Relaxed structures: Ca3Ga2O6

A uniaxial stress strained Ca3Ga2O6 along [100]. Positive strain is tensile. Indices refer to the conventional cell of the ordered crystal (I4/mmm). The atoms and the rest of the lattice relaxed, so that the only stress is the imposed one.

Ca3Ga2O6 (I4/mmm), relaxed in r2SCAN (VASP):
{"group": "I4/mmm", "cell": {"a": 3.775, "c": 19.034}, "sites": [["Ca", "2a", 0, 0, 0], ["Ca", "4e", 0, 0, 0.182], ["Ga", "4e", 0, 0, 0.3977], ["O", "4e", 0, 0, 0.3], ["O", "8g", 0, 0.5, 0.0817]]}

Ca3Ga2O6 (I4/mmm), relaxed in SCAN (VASP):
{"group": "I4/mmm", "cell": {"a": 3.765, "c": 18.965}, "sites": [["Ca", "2a", 0, 0, 0], ["Ca", "4e", 0, 0, 0.182], ["Ga", "4e", 0, 0, 0.3979], ["O", "4e", 0, 0, 0.2999], ["O", "8g", 0, 0.5, 0.0815]]}

Ca3Ga2O6 (I4/mmm), -2% uniaxial strain along [100], relaxed in r2SCAN (VASP):
{"group": "Immm", "cell": {"a": 3.699, "b": 3.837, "c": 19.079}, "sites": [["Ca", "2b", 0, 0.5, 0.5], ["Ca", "4j", 0, 0.5, 0.3177], ["Ga", "4j", 0, 0.5, 0.1024], ["O", "4i", 0, 0, 0.0851], ["O", "4i", 0, 0, 0.4218], ["O", "4j", 0, 0.5, 0.2]]}

Ca3Ga2O6 (I4/mmm), -2% uniaxial strain along [100], relaxed in PBEsol (VASP):
{"group": "Immm", "cell": {"a": 3.692, "b": 3.833, "c": 18.956}, "sites": [["Ca", "2a", 0, 0, 0], ["Ca", "4i", 0, 0, 0.1823], ["Ga", "4i", 0, 0, 0.3974], ["O", "4i", 0, 0, 0.2993], ["O", "4j", 0, 0.5, 0.0778], ["O", "4j", 0, 0.5, 0.415]]}

Ca3Ga2O6 (I4/mmm), -2% uniaxial strain along [100], relaxed in SCAN (VASP):
{"group": "Immm", "cell": {"a": 3.69, "b": 3.828, "c": 19.009}, "sites": [["Ca", "2a", 0, 0, 0], ["Ca", "4i", 0, 0, 0.1822], ["Ga", "4i", 0, 0, 0.3976], ["O", "4i", 0, 0, 0.2999], ["O", "4j", 0, 0.5, 0.0782], ["O", "4j", 0, 0.5, 0.4151]]}

Ca3Ga2O6 (I4/mmm), -1% uniaxial strain along [100], relaxed in r2SCAN (VASP):
{"group": "Immm", "cell": {"a": 3.737, "b": 3.807, "c": 19.048}, "sites": [["Ca", "2b", 0, 0.5, 0.5], ["Ca", "4j", 0, 0.5, 0.3179], ["Ga", "4j", 0, 0.5, 0.1024], ["O", "4i", 0, 0, 0.0834], ["O", "4i", 0, 0, 0.4201], ["O", "4j", 0, 0.5, 0.2]]}

Ca3Ga2O6 (I4/mmm), -1% uniaxial strain along [100], relaxed in PBEsol (VASP):
{"group": "Immm", "cell": {"a": 3.73, "b": 3.802, "c": 18.924}, "sites": [["Ca", "2b", 0, 0.5, 0.5], ["Ca", "4j", 0, 0.5, 0.3179], ["Ga", "4j", 0, 0.5, 0.1026], ["O", "4i", 0, 0, 0.0833], ["O", "4i", 0, 0, 0.4204], ["O", "4j", 0, 0.5, 0.2007]]}

Ca3Ga2O6 (I4/mmm), -1% uniaxial strain along [100], relaxed in SCAN (VASP):
{"group": "Immm", "cell": {"a": 3.728, "b": 3.797, "c": 18.978}, "sites": [["Ca", "2b", 0, 0.5, 0.5], ["Ca", "4j", 0, 0.5, 0.3179], ["Ga", "4j", 0, 0.5, 0.1022], ["O", "4i", 0, 0, 0.0833], ["O", "4i", 0, 0, 0.4202], ["O", "4j", 0, 0.5, 0.2001]]}

Ca3Ga2O6 (I4/mmm), +1% uniaxial strain along [100], relaxed in r2SCAN (VASP):
{"group": "Immm", "cell": {"a": 3.74, "b": 3.812, "c": 19.037}, "sites": [["Ca", "2b", 0, 0.5, 0.5], ["Ca", "4j", 0, 0.5, 0.3179], ["Ga", "4j", 0, 0.5, 0.1024], ["O", "4i", 0, 0, 0.0835], ["O", "4i", 0, 0, 0.4201], ["O", "4j", 0, 0.5, 0.2]]}

Ca3Ga2O6 (I4/mmm), +1% uniaxial strain along [100], relaxed in PBEsol (VASP):
{"group": "Immm", "cell": {"a": 3.732, "b": 3.806, "c": 18.916}, "sites": [["Ca", "2a", 0, 0, 0], ["Ca", "4i", 0, 0, 0.1821], ["Ga", "4i", 0, 0, 0.3974], ["O", "4i", 0, 0, 0.2993], ["O", "4j", 0, 0.5, 0.0796], ["O", "4j", 0, 0.5, 0.4167]]}

Ca3Ga2O6 (I4/mmm), +1% uniaxial strain along [100], relaxed in SCAN (VASP):
{"group": "Immm", "cell": {"a": 3.734, "b": 3.803, "c": 18.962}, "sites": [["Ca", "2b", 0, 0.5, 0.5], ["Ca", "4j", 0, 0.5, 0.318], ["Ga", "4j", 0, 0.5, 0.1022], ["O", "4i", 0, 0, 0.0833], ["O", "4i", 0, 0, 0.4201], ["O", "4j", 0, 0.5, 0.2001]]}

Ca3Ga2O6 (I4/mmm), +2% uniaxial strain along [100], relaxed in r2SCAN (VASP):
{"group": "Immm", "cell": {"a": 3.705, "b": 3.85, "c": 19.053}, "sites": [["Ca", "2b", 0, 0.5, 0.5], ["Ca", "4j", 0, 0.5, 0.3178], ["Ga", "4j", 0, 0.5, 0.1024], ["O", "4i", 0, 0, 0.0852], ["O", "4i", 0, 0, 0.4218], ["O", "4j", 0, 0.5, 0.2]]}

Ca3Ga2O6 (I4/mmm), +2% uniaxial strain along [100], relaxed in PBEsol (VASP):
{"group": "Immm", "cell": {"a": 3.695, "b": 3.843, "c": 18.939}, "sites": [["Ca", "2b", 0, 0.5, 0.5], ["Ca", "4j", 0, 0.5, 0.3177], ["Ga", "4j", 0, 0.5, 0.1026], ["O", "4i", 0, 0, 0.0852], ["O", "4i", 0, 0, 0.4223], ["O", "4j", 0, 0.5, 0.2007]]}

Ca3Ga2O6 (I4/mmm), +2% uniaxial strain along [100], relaxed in SCAN (VASP):
{"group": "Immm", "cell": {"a": 3.705, "b": 3.841, "c": 18.961}, "sites": [["Ca", "2a", 0, 0, 0], ["Ca", "4i", 0, 0, 0.182], ["Ga", "4i", 0, 0, 0.3978], ["O", "4i", 0, 0, 0.2999], ["O", "4j", 0, 0.5, 0.0784], ["O", "4j", 0, 0.5, 0.4152]]}

Ca3Ga2O6 (I4/mmm), +2% uniaxial strain along [100], other dimensions held, relaxed in r2SCAN (VASP):
{"group": "Immm", "cell": {"a": 3.775, "b": 3.85, "c": 19.034}, "sites": [["Ca", "2b", 0, 0.5, 0.5], ["Ca", "4j", 0, 0.5, 0.3181], ["Ga", "4j", 0, 0.5, 0.1025], ["O", "4i", 0, 0, 0.0837], ["O", "4i", 0, 0, 0.4196], ["O", "4j", 0, 0.5, 0.2001]]}

Ca3Ga2O6 (I4/mmm), +2% uniaxial strain along [100], other dimensions held, relaxed in PBEsol (VASP):
{"group": "Immm", "cell": {"a": 3.768, "b": 3.843, "c": 18.911}, "sites": [["Ca", "2a", 0, 0, 0], ["Ca", "4i", 0, 0, 0.1819], ["Ga", "4i", 0, 0, 0.3973], ["O", "4i", 0, 0, 0.2992], ["O", "4j", 0, 0.5, 0.0801], ["O", "4j", 0, 0.5, 0.4165]]}

Ca3Ga2O6 (I4/mmm), +2% uniaxial strain along [100], other dimensions held, relaxed in SCAN (VASP):
{"group": "Immm", "cell": {"a": 3.765, "b": 3.841, "c": 18.966}, "sites": [["Ca", "2a", 0, 0, 0], ["Ca", "4i", 0, 0, 0.1818], ["Ga", "4i", 0, 0, 0.3978], ["O", "4i", 0, 0, 0.2999], ["O", "4j", 0, 0.5, 0.0801], ["O", "4j", 0, 0.5, 0.4165]]}
